ScCrB2 (P63/mmc)

The starting structure is that of ScCrC2 (Pmmn), with C replaced by B.

VASP relaxed the atoms and the lattice in PBE, with PBE PAW potentials (B, Sc_sv, Cr_pv), a 520 eV cutoff, Gaussian smearing of 0.1 eV and 8×3×5 k-points along the computed cell's own vectors. The spins are collinear and spin–orbit coupling is left out, so no moment has an orbital part. An atom's moment is the part within a sphere round it, so the atoms' moments needn't add up to the cell's.

Computing times, on virtual CPUs of a shared server
Method | k-points | Work | Runs | Total CPU time
PBE (VASP) | 8×3×5 | 1 cell of 16 atoms, relaxed | 4 | 58 min
A total includes any relaxation, mostly from another method's geometry, and further runs for band edges, spin states, other properties or references, whose cells and meshes can differ.

The PBE formation energy is against the pure elements, each relaxed by the same method, and has no fitted corrections. In a test on known compounds, such values lay typically 0.05 eV per atom from measured enthalpies, and over 0.18 in one case of ten. It doesn't show whether the crystal is stable against other compounds.

The crystal is hexagonal, P63/mmc (No. 194), with a = 3.316 Å, c = 9.754 Å. These and the sites are of the conventional cell, and the computed one has 16 atoms.

Element | Site | Position | Spin moment in PBE (μB)
B | 4f | 2/3, 1/3, 0.1620 | 0.00
Sc | 2a | 0, 0, 0 | 0.00
Cr | 2c | 1/3, 2/3, 1/4 | 0.00

Property | Method and value
Net spin moment of the 16-atom cell | PBE gives 0.00 μB
Formation energy | PBE gives −0.371 eV/atom
Volume | PBE gives 11.61 Å³ per atom

In PBE the state given has no atom with a moment of 0.1 μB or more, and no gap or one of under 0.1 eV. Its spins started with sizes of 3 μB on Cr. The crystal was first relaxed from a start with parallel spins, and two other patterns of signs were then tried at that geometry. Both ended with much the same moments as the first. An order that wasn't tried may lie lower. The relaxation kept the symmetry of the atoms and their starting spins. Any distortions of under 0.02 Å were then averaged out. The crystal started in the space group Pmmn and ended in P63/mmc.